Relaxed structures: ZrTiTe6

In ZrTiTe6, every Zr atom was replaced by Sn or Hf. Each began in the structure of ZrTiTe6, and the atoms and the lattice relaxed within its symmetry.

ZrTiTe6 (Pm), relaxed in rVV10 (our DFT code):
{"group": "Pm", "cell": {"a": 6.014, "b": 3.883, "c": 10.192, "beta": 97.45}, "sites": [["Te", "1a", 0.261, 0, 0.5429], ["Te", "1a", 0.4082, 0, 0.1674], ["Te", "1a", 0.9428, 0, 0.1752], ["Te", "1b", 0.0713, 0.5, 0.8329], ["Te", "1b", 0.5816, 0.5, 0.8393], ["Te", "1b", 0.734, 0.5, 0.4425], ["Ti", "1b", 0.2147, 0.5, 0.3314], ["Zr", "1a", 0.7863, 0, 0.6684]]}

ZrTiTe6 (Pm), relaxed in r2SCAN+rVV10 (our DFT code):
{"group": "Pm", "cell": {"a": 5.912, "b": 3.845, "c": 10.113, "beta": 97.9}, "sites": [["Te", "1a", 0.2618, 0, 0.543], ["Te", "1a", 0.3996, 0, 0.1679], ["Te", "1a", 0.9415, 0, 0.1772], ["Te", "1b", 0.076, 0.5, 0.8313], ["Te", "1b", 0.5855, 0.5, 0.8371], ["Te", "1b", 0.7335, 0.5, 0.4422], ["Ti", "1b", 0.2134, 0.5, 0.3341], ["Zr", "1a", 0.7886, 0, 0.6672]]}

ZrTiTe6 (Pm), relaxed in rev-vdW-DF2 (CP2K):
{"group": "Pm", "cell": {"a": 6.019, "b": 3.845, "c": 10.144, "beta": 97.63}, "sites": [["Te", "1a", 0.2612, 0, 0.5438], ["Te", "1a", 0.4096, 0, 0.168], ["Te", "1a", 0.9398, 0, 0.1749], ["Te", "1b", 0.0716, 0.5, 0.8325], ["Te", "1b", 0.5836, 0.5, 0.8389], ["Te", "1b", 0.7336, 0.5, 0.443], ["Ti", "1b", 0.2139, 0.5, 0.3311], ["Zr", "1a", 0.7867, 0, 0.6678]]}

TiSnTe6 (Pm), relaxed in rev-vdW-DF2 (CP2K):
{"group": "Pm", "cell": {"a": 6.096, "b": 3.794, "c": 10.658, "beta": 90.18}, "sites": [["Sn", "1b", 0.7588, 0.5, 0.3487], ["Te", "1a", 0.0134, 0, 0.1339], ["Te", "1a", 0.4717, 0, 0.1409], ["Te", "1a", 0.7525, 0, 0.581], ["Te", "1b", 0.0178, 0.5, 0.8242], ["Te", "1b", 0.2521, 0.5, 0.4742], ["Te", "1b", 0.4833, 0.5, 0.8258], ["Ti", "1a", 0.2505, 0, 0.6714]]}

HfTiTe6 (Pm), relaxed in rVV10 (our DFT code):
{"group": "Pm", "cell": {"a": 6.011, "b": 3.874, "c": 10.177, "beta": 97.69}, "sites": [["Hf", "1a", 0.7865, 0, 0.6683], ["Te", "1a", 0.2616, 0, 0.5434], ["Te", "1a", 0.4075, 0, 0.1675], ["Te", "1a", 0.9406, 0, 0.1751], ["Te", "1b", 0.0724, 0.5, 0.8312], ["Te", "1b", 0.5827, 0.5, 0.8378], ["Te", "1b", 0.7344, 0.5, 0.445], ["Ti", "1b", 0.2143, 0.5, 0.3316]]}

HfTiTe6 (Pm), relaxed in r2SCAN+rVV10 (our DFT code):
{"group": "Pm", "cell": {"a": 5.903, "b": 3.836, "c": 10.085, "beta": 97.98}, "sites": [["Hf", "1a", 0.7886, 0, 0.6672], ["Te", "1a", 0.2622, 0, 0.5435], ["Te", "1a", 0.4006, 0, 0.1683], ["Te", "1a", 0.94, 0, 0.1766], ["Te", "1b", 0.0758, 0.5, 0.8297], ["Te", "1b", 0.5855, 0.5, 0.8356], ["Te", "1b", 0.7343, 0.5, 0.445], ["Ti", "1b", 0.213, 0.5, 0.3341]]}

HfTiTe6 (Pm), relaxed in rev-vdW-DF2 (CP2K):
{"group": "Pm", "cell": {"a": 6.017, "b": 3.84, "c": 10.108, "beta": 97.84}, "sites": [["Hf", "1a", 0.787, 0, 0.6683], ["Te", "1a", 0.2618, 0, 0.5441], ["Te", "1a", 0.4085, 0, 0.1673], ["Te", "1a", 0.9381, 0, 0.1745], ["Te", "1b", 0.0722, 0.5, 0.8315], ["Te", "1b", 0.5848, 0.5, 0.8381], ["Te", "1b", 0.734, 0.5, 0.4451], ["Ti", "1b", 0.2136, 0.5, 0.3312]]}
